Relaxed structures: ZrPtSiP

In ZrPtSiP, every Zr atom was replaced by Ti, Nb or Hf. Each began in the structure of ZrPtSiP, and the atoms and the lattice relaxed within its symmetry.

TiPtSiP (P4/nmm), held on the lattice of ZrPtSiP, relaxed in PBEsol (VASP):
{"group": "P4/nmm", "origin": 2, "cell": {"a": 3.704, "c": 9.287}, "sites": [["P", "2c", 0.25, 0.25, 0.3106], ["Pt", "2b", 0.25, 0.75, 0.5], ["Si", "2a", 0.25, 0.75, 0], ["Ti", "2c", 0.25, 0.25, 0.7772]]}
